Relaxed structures: Nb6WPt

One point defect at a time was put into Nb6WPt: Nb vacancy (14-fold site); Pt-on-W antisite; Nb-on-Pt antisite. The perfect cell has 32 atoms. Its lattice was held, and the atoms relaxed.

Nb6WPt (I4/mmm), relaxed in PBEsol:
{"group": "I4/mmm", "cell": {"a": 4.576, "c": 12.949}, "sites": [["Nb", "4e", 0, 0, 0.2473], ["Nb", "8g", 0, 0.5, 0.1239], ["Pt", "2b", 0, 0, 0.5], ["W", "2a", 0, 0, 0]]}

Nb6WPt (I4/mmm), relaxed in r2SCAN+SOC:
{"group": "I4/mmm", "cell": {"a": 4.609, "c": 13.057}, "sites": [["Nb", "4e", 0, 0, 0.2473], ["Nb", "8g", 0, 0.5, 0.1237], ["Pt", "2b", 0, 0, 0.5], ["W", "2a", 0, 0, 0]]}

A neutral Nb vacancy (14-fold site) in Nb6WPt (I4/mmm), 32-atom cell, relaxed in r2SCAN:
{"group": "I4mm", "cell": {"a": 6.518, "c": 26.13}, "sites": [["Nb", "2a", 0, 0, 0.1265], ["Nb", "2a", 0, 0, 0.3738], ["Nb", "2a", 0, 0, 0.6264], ["Nb", "4b", 0, 0.5, 0.1234], ["Nb", "4b", 0, 0.5, 0.376], ["Nb", "8c", 0.2446, 0.2446, 0.9366], ["Nb", "8c", 0.2455, 0.2455, 0.8138], ["Nb", "8c", 0.2487, 0.2487, 0.5613], ["Nb", "8c", 0.2495, 0.2495, 0.1889], ["Pt", "2a", 0, 0, 0.0007], ["Pt", "2a", 0, 0, 0.496], ["Pt", "4b", 0, 0.5, 0.2504], ["W", "2a", 0, 0, 0.2515], ["W", "2a", 0, 0, 0.7511], ["W", "4b", 0, 0.5, 0.4991]]}

A neutral Nb vacancy (14-fold site) in Nb6WPt (I4/mmm), 32-atom cell, relaxed in PBEsol:
{"group": "I4mm", "cell": {"a": 6.471, "c": 25.897}, "sites": [["Nb", "2a", 0, 0, 0.1263], ["Nb", "2a", 0, 0, 0.374], ["Nb", "2a", 0, 0, 0.6262], ["Nb", "4b", 0, 0.5, 0.1236], ["Nb", "4b", 0, 0.5, 0.3758], ["Nb", "8c", 0.2444, 0.2444, 0.9366], ["Nb", "8c", 0.2462, 0.2462, 0.8138], ["Nb", "8c", 0.2485, 0.2485, 0.5616], ["Nb", "8c", 0.2496, 0.2496, 0.1887], ["Pt", "2a", 0, 0, 0.001], ["Pt", "2a", 0, 0, 0.4956], ["Pt", "4b", 0, 0.5, 0.2504], ["W", "2a", 0, 0, 0.2514], ["W", "2a", 0, 0, 0.7511], ["W", "4b", 0, 0.5, 0.4992]]}

A neutral Nb vacancy (14-fold site) in Nb6WPt (I4/mmm), 32-atom cell, relaxed in r2SCAN+SOC:
{"group": "I4mm", "cell": {"a": 6.519, "c": 26.113}, "sites": [["Nb", "2a", 0, 0, 0.1264], ["Nb", "2a", 0, 0, 0.3739], ["Nb", "2a", 0, 0, 0.6263], ["Nb", "4b", 0, 0.5, 0.1235], ["Nb", "4b", 0, 0.5, 0.3759], ["Nb", "8c", 0.2446, 0.2446, 0.9367], ["Nb", "8c", 0.2456, 0.2456, 0.8138], ["Nb", "8c", 0.2488, 0.2488, 0.5613], ["Nb", "8c", 0.2496, 0.2496, 0.1889], ["Pt", "2a", 0, 0, 0.0007], ["Pt", "2a", 0, 0, 0.4962], ["Pt", "4b", 0, 0.5, 0.2504], ["W", "2a", 0, 0, 0.2515], ["W", "2a", 0, 0, 0.7511], ["W", "4b", 0, 0.5, 0.4991]]}

A neutral Pt-on-W antisite in Nb6WPt (I4/mmm), 32-atom cell, relaxed in r2SCAN:
{"group": "I4/mmm", "cell": {"a": 6.518, "c": 26.13}, "sites": [["Nb", "4e", 0, 0, 0.1224], ["Nb", "4e", 0, 0, 0.375], ["Nb", "8g", 0, 0.5, 0.1257], ["Nb", "16m", 0.2468, 0.2468, 0.4378], ["Nb", "16m", 0.249, 0.249, 0.1878], ["Pt", "2a", 0, 0, 0], ["Pt", "4c", 0, 0.5, 0], ["Pt", "4e", 0, 0, 0.2499], ["W", "2b", 0, 0, 0.5], ["W", "4d", 0, 0.5, 0.25]]}

A neutral Pt-on-W antisite in Nb6WPt (I4/mmm), 32-atom cell, relaxed in PBEsol:
{"group": "I4/mmm", "cell": {"a": 6.471, "c": 25.897}, "sites": [["Nb", "4e", 0, 0, 0.1224], ["Nb", "4e", 0, 0, 0.3749], ["Nb", "8g", 0, 0.5, 0.1257], ["Nb", "16m", 0.2468, 0.2468, 0.4377], ["Nb", "16m", 0.249, 0.249, 0.1877], ["Pt", "2a", 0, 0, 0], ["Pt", "4c", 0, 0.5, 0], ["Pt", "4e", 0, 0, 0.25], ["W", "2b", 0, 0, 0.5], ["W", "4d", 0, 0.5, 0.25]]}

A neutral Pt-on-W antisite in Nb6WPt (I4/mmm), 32-atom cell, relaxed in r2SCAN+SOC:
{"group": "I4/mmm", "cell": {"a": 6.519, "c": 26.113}, "sites": [["Nb", "4e", 0, 0, 0.1224], ["Nb", "4e", 0, 0, 0.375], ["Nb", "8g", 0, 0.5, 0.1257], ["Nb", "16m", 0.247, 0.247, 0.438], ["Nb", "16m", 0.249, 0.249, 0.1878], ["Pt", "2a", 0, 0, 0], ["Pt", "4c", 0, 0.5, 0], ["Pt", "4e", 0, 0, 0.2499], ["W", "2b", 0, 0, 0.5], ["W", "4d", 0, 0.5, 0.25]]}

A neutral Nb-on-Pt antisite in Nb6WPt (I4/mmm), 32-atom cell, relaxed in r2SCAN:
{"group": "I4/mmm", "cell": {"a": 6.518, "c": 26.13}, "sites": [["Nb", "2a", 0, 0, 0], ["Nb", "4e", 0, 0, 0.1271], ["Nb", "4e", 0, 0, 0.3747], ["Nb", "8g", 0, 0.5, 0.124], ["Nb", "16m", 0.2488, 0.2488, 0.0621], ["Nb", "16m", 0.2493, 0.2493, 0.3116], ["Pt", "2b", 0, 0, 0.5], ["Pt", "4d", 0, 0.5, 0.25], ["W", "4c", 0, 0.5, 0], ["W", "4e", 0, 0, 0.2502]]}

A neutral Nb-on-Pt antisite in Nb6WPt (I4/mmm), 32-atom cell, relaxed in PBEsol:
{"group": "I4/mmm", "cell": {"a": 6.471, "c": 25.897}, "sites": [["Nb", "2a", 0, 0, 0], ["Nb", "4e", 0, 0, 0.1272], ["Nb", "4e", 0, 0, 0.3748], ["Nb", "8g", 0, 0.5, 0.1241], ["Nb", "16m", 0.2486, 0.2486, 0.0623], ["Nb", "16m", 0.2493, 0.2493, 0.3117], ["Pt", "2b", 0, 0, 0.5], ["Pt", "4d", 0, 0.5, 0.25], ["W", "4c", 0, 0.5, 0], ["W", "4e", 0, 0, 0.2503]]}

A neutral Nb-on-Pt antisite in Nb6WPt (I4/mmm), 32-atom cell, relaxed in r2SCAN+SOC:
{"group": "I4/mmm", "cell": {"a": 6.519, "c": 26.113}, "sites": [["Nb", "2a", 0, 0, 0], ["Nb", "4e", 0, 0, 0.1271], ["Nb", "4e", 0, 0, 0.3747], ["Nb", "8g", 0, 0.5, 0.1241], ["Nb", "16m", 0.2489, 0.2489, 0.0622], ["Nb", "16m", 0.2493, 0.2493, 0.3116], ["Pt", "2b", 0, 0, 0.5], ["Pt", "4d", 0, 0.5, 0.25], ["W", "4c", 0, 0.5, 0], ["W", "4e", 0, 0, 0.2502]]}
